Relaxed structures: WTe2

Sheets with different numbers of (001) layers were taken from layered WTe2, stacked as in the bulk. Each sheet stands free in vacuum, and its atoms and in-plane lattice relaxed.

A sheet of WTe2 (Pmn21), 3 layers, relaxed in PBE+D3(BJ) (VASP):
18
Lattice="3.472 0 0 0 6.2614 0 0 0 30.7572" pbc="T T F"
Te 0 4.402 6.438
Te 1.736 1.31 7.048
W 1.736 3.779 8.426
W 0 6.012 8.644
Te 0 2.22 9.985
Te 1.736 5.373 10.633
Te 1.736 1.844 13.281
Te 0 4.935 13.925
W 0 2.463 15.27
W 1.736 0.234 15.492
Te 1.736 4.022 16.832
Te 0 0.873 17.481
Te 0 4.383 20.123
Te 1.736 1.306 20.767
W 1.736 3.77 22.116
W 0 6.003 22.323
Te 0 2.205 23.706
Te 1.736 5.385 24.314
